Al3V3C4O4 (Pm)

The starting structure is that of Si3N4 (P6_3/m), with Si replaced by equal parts of Al and V and N replaced by equal parts of C and O in one ordered arrangement.

The geometry is from PBE (420 eV cutoff) under symmetry constraints. Single-point runs followed with r2SCAN. Values from the machine-learned potential PET-OMat-S follow a separate relaxation.

Computing times, on virtual CPUs of a shared Intel Xeon (Granite Rapids) server
Method | k-points | One run
PBE | 5×10×5 | 81 s on 8 CPUs
r2SCAN | 5×10×5 | 3.9 min on 4 CPUs
HSEsol | 3×6×3 | 5.3 min on 6 CPUs
PET-OMat-S | n/a | under 1 s on 1 CPU
One run is the wall time to compute the 14-atom cell from scratch, at fixed geometry with those k-points, plus any analysis of its bands, orbitals and charges, which differs between methods.

The density of states is a broadened average over interpolated bands, and can be 20% or more from the value at the Fermi level itself. The formation energy's elemental references include diamond-cubic C. Bulk Al3V3C4O4 was computed with parallel spins. At its relaxed geometry under PBE, the lower of two antiparallel starts ends within 15 meV per magnetic atom, so the true order is left open. The k-mesh alone can make changes of about 3% in the density of states, so its trend here is hardly resolved.

Monoclinic, Pm (No. 6), with a = 7.555 Å, b = 3.262 Å, c = 7.828 Å, β = 115.6°
C 1a (0.249, 0, 0.660), 1a (0.635, 0, 0.982), 1b (0.639, 1/2, 0.650), 1a (0.048, 0, 0.616)
O 1b (0.700, 1/2, 0.341), 1b (0.005, 1/2, 0.261), 1b (0.313, 1/2, 0.025), 1a (0.338, 0, 0.323)
Al 1b (0.877, 1/2, 0.593), 1b (0.732, 1/2, 0.122), 1a (0.353, 0, 0.952)
V 1a (0.532, 0, 0.720), 1a (0.110, 0, 0.382), 1b (0.469, 1/2, 0.373)

Property | Method and value
Formation energy (eV/atom) | PBE gives −1.011
Bulk modulus (GPa) | PET-OMat-S gives 88
Density of states within 0.4 eV of E_F (states/eV per atom) | PBE gives 0.31, r2SCAN gives 0.19

At 0 K, PET-OMat-S finds no imaginary vibration in a supercell of 56 atoms.